Relaxed structures: In3As2Sb

Films of In3As2Sb with (100) faces were cut to different thicknesses. Each has the bulk's composition, and bare surfaces. Indices refer to the conventional cell of the ordered crystal (I-4m2). On the cubic axes of the simpler crystal in which As and Sb aren't told apart, (100) is of the type {110}. The in-plane lattice was held at the bulk's, and all atoms relaxed.

The (100) surface of In3As2Sb (I-4m2), 4.4 Å film, relaxed in PBEsol (GPAW):
12
Lattice="4.4129 0 0 0 18.5342 0 0 0 15.2129" pbc="T T F"
Sb 2.206 9.023 5.794
As 2.206 15.3 6.381
As 2.206 2.775 6.457
In 0 7.888 7.04
In 0 14.181 7.306
In 0 1.802 7.54
In 2.206 11.069 7.673
In 2.206 4.914 7.907
In 2.206 17.155 8.173
As 0 6.033 8.832
As 0 12.042 8.756
Sb 0 18.29 9.419

The (100) surface of In3As2Sb (I-4m2), 6.6 Å film, relaxed in PBEsol (GPAW):
18
Lattice="4.4129 0 0 0 18.5342 0 0 0 17.4258" pbc="T T F"
Sb 2.206 9.328 6.13
As 2.206 3.248 6.298
As 2.206 15.367 6.305
In 0 1.93 6.899
In 0 7.865 6.934
In 0 14.068 6.945
In 2.206 4.394 8.713
As 0 5.929 8.713
In 2.206 10.562 8.713
As 0 12.108 8.713
In 2.206 16.535 8.713
Sb 0 18.3 8.713
In 0 1.93 10.526
In 0 7.865 10.492
In 0 14.068 10.481
As 2.206 3.248 11.128
As 2.206 15.367 11.121
Sb 2.206 9.328 11.295

The (100) surface of In3As2Sb (I-4m2), 8.9 Å film, relaxed in PBEsol (GPAW):
24
Lattice="4.4129 0 0 0 18.5342 0 0 0 19.6387" pbc="T T F"
Sb 2.206 9.196 6.177
As 2.206 15.275 6.173
As 2.206 3.416 6.314
In 0 2.122 6.96
In 0 14.094 7.02
In 0 7.876 7.22
In 2.206 16.723 8.382
In 2.206 10.673 8.585
Sb 0 18.424 8.629
In 2.206 4.515 8.721
As 0 12.168 8.782
As 0 5.99 9.01
As 2.206 15.257 10.629
As 2.206 2.901 10.856
In 0 13.783 10.917
Sb 2.206 9.157 11.009
In 0 1.406 11.054
In 0 7.456 11.256
In 2.206 17.143 12.419
In 2.206 4.827 12.618
In 2.206 11.389 12.679
As 0 12.683 13.325
As 0 6.008 13.465
Sb 0 18.464 13.462
